Hf4MoN3 (P63/mmc)

Hf4MoN3 was built from Ti4AlN3 (P63/mmc) by replacing Ti by Cr, then replacing Al by Mo, then replacing Cr by Hf.

How was it computed?
Structure relaxed by r2SCAN in the program VASP. Also run on that structure: AM05+SOC (VASP). Relaxed separately: PBEsol (VASP) and the machine-learned potential MACE-MPA-0.

Computing times, on virtual CPUs of a shared Intel Xeon server
Method | k-points | One run
r2SCAN (VASP) | 11×11×1 | not given
r2SCAN (GPAW) | 11×11×1 | 7.2 min on 8 CPUs
PBEsol (VASP) | 11×11×1 | not given
AM05+SOC (VASP) | 11×11×1 | not given
LAK (VASP) | 11×11×1 | not given
mBEEF (VASP) | 11×11×1 | not given
HSE06 (VASP) | 6×6×1 | not given
MACE-MPA-0 | n/a | under 1 s on 1 CPU
PBEsol+DMFT (w2dynamics) | 12×12×2 | not given
One run is the wall time to compute the 16-atom cell from scratch, at fixed geometry with those k-points, plus any analysis of its bands, orbitals and charges, which differs between methods. DMFT's k-points and times are for primitive cells, which can have fewer atoms, and one run covers its bands and all the iterations of its loop.

A machine-learned potential finds that this structure, once disturbed, distorts and gains at least 15 meV per atom. The density of states is a broadened average over interpolated bands, and can be 20% or more from the value at the Fermi level itself.

Where are the atoms?
data_Hf4MoN3
_symmetry_space_group_name_H-M 'P63/mmc'
_symmetry_Int_Tables_number 194
_cell_length_a 3.176
_cell_length_b 3.176
_cell_length_c 24.681
_cell_angle_alpha 90
_cell_angle_beta 90
_cell_angle_gamma 120
loop_
_atom_site_label
_atom_site_fract_x
_atom_site_fract_y
_atom_site_fract_z
N1 0 0 0
N2 0.6667 0.3333 0.1047
Mo1 0.3333 0.6667 0.25
Hf1 0 0 0.1609
Hf2 0.3333 0.6667 0.0533

What does the calculation predict?
Property | r2SCAN | PBEsol | AM05+SOC | MACE-MPA-0
Formation energy (eV/atom) | −1.429 | −1.410 | n/a | −1.318
Volume per atom (Å³) | 13.47 | 13.25 | n/a | 13.54
Bulk modulus (GPa) | n/a | n/a | n/a | 253
Density of states within 0.4 eV of E_F (states/eV per atom) | 0.52 | 0.59 | 0.57 | n/a

It has no band gap in r2SCAN, and the states at the Fermi level are mainly Mo d and Hf d. Dynamical mean-field theory (PBEsol+DMFT in w2dynamics; U = 3.7 eV and J = 0.53 eV on Mo d; a static U of 6 eV on N p) describes the paramagnet at 600 K. Such results depend on U and J, and some true Mott insulators stay metals. The paramagnet is a Fermi liquid. It has a mass enhancement of 1.2 and no large unscreened d moment.

What is known of its stability?
At 0 K, MACE-MPA-0 finds it unstable, with imaginary vibration in a supercell of 64 atoms (down to 33i cm⁻¹).